Relaxed structures: InAl3As4

One point defect at a time was put into InAl3As4: As vacancy (next to 4 Al); In-on-As antisite (next to 4 Al); In vacancy. The perfect cell has 32 atoms. Its lattice was held, and the atoms relaxed.

InAl3As4 (Amm2), relaxed in PBE (GPAW):
{"group": "Amm2", "cell": {"a": 4.132, "b": 8.263, "c": 11.675}, "sites": [["Al", "2a", 0, 0, 0], ["Al", "4e", 0.5, 0.2493, 0.2501], ["As", "2b", 0.5, 0, 0.1249], ["As", "2b", 0.5, 0, 0.636], ["As", "4d", 0, 0.2397, 0.8697], ["In", "2a", 0, 0, 0.4994]]}

A neutral As vacancy (next to 4 Al) in InAl3As4 (Amm2), 32-atom cell, spin-polarized, relaxed in PBE (GPAW):
{"group": "Imm2", "cell": {"a": 8.263, "b": 16.526, "c": 11.675}, "sites": [["Al", "4c", 0.2443, 0.5, 0.2417], ["Al", "4c", 0.2495, 0, 0.2506], ["Al", "4d", 0, 0.125, 0.9982], ["Al", "4d", 0, 0.3823, 0.0083], ["Al", "8e", 0.2491, 0.2504, 0.7516], ["As", "2a", 0, 0, 0.125], ["As", "2a", 0, 0, 0.6338], ["As", "2b", 0, 0.5, 0.6357], ["As", "4d", 0, 0.2504, 0.6356], ["As", "4d", 0, 0.2518, 0.1266], ["As", "8e", 0.2364, 0.3762, 0.8726], ["As", "8e", 0.2406, 0.1236, 0.8671], ["In", "4d", 0, 0.1252, 0.4984], ["In", "4d", 0, 0.3752, 0.4984]]}

A neutral In-on-As antisite (next to 4 Al) in InAl3As4 (Amm2), 32-atom cell, spin-polarized, relaxed in PBE (GPAW):
{"group": "Imm2", "cell": {"a": 8.263, "b": 16.526, "c": 11.675}, "sites": [["Al", "4c", 0.2409, 0, 0.7651], ["Al", "4c", 0.2468, 0, 0.2469], ["Al", "4d", 0, 0.1294, 0.0084], ["Al", "4d", 0, 0.3736, 0.9789], ["Al", "8e", 0.2478, 0.2541, 0.2482], ["As", "2a", 0, 0, 0.1232], ["As", "2a", 0, 0, 0.6385], ["As", "2b", 0, 0.5, 0.6363], ["As", "4d", 0, 0.2491, 0.6367], ["As", "4d", 0, 0.2588, 0.1241], ["As", "8e", 0.2346, 0.1271, 0.8775], ["As", "8e", 0.2481, 0.3733, 0.8618], ["In", "2b", 0, 0.5, 0.129], ["In", "4d", 0, 0.1245, 0.5005], ["In", "4d", 0, 0.3745, 0.501]]}

A neutral In vacancy in InAl3As4 (Amm2), 32-atom cell, spin-polarized, relaxed in PBE (GPAW):
{"group": "Imm2", "cell": {"a": 8.263, "b": 16.526, "c": 11.675}, "sites": [["Al", "2a", 0, 0, 0.0027], ["Al", "2b", 0, 0.5, 0.005], ["Al", "4d", 0, 0.2501, 0.0012], ["Al", "8e", 0.2427, 0.1224, 0.7451], ["Al", "8e", 0.2487, 0.1238, 0.2546], ["As", "4c", 0.2389, 0, 0.8712], ["As", "4c", 0.243, 0.5, 0.8781], ["As", "4d", 0, 0.1024, 0.6182], ["As", "4d", 0, 0.1251, 0.1275], ["As", "4d", 0, 0.372, 0.6369], ["As", "4d", 0, 0.3746, 0.1273], ["As", "8e", 0.2373, 0.2483, 0.8684], ["In", "2b", 0, 0.5, 0.5005], ["In", "4d", 0, 0.2426, 0.4995]]}
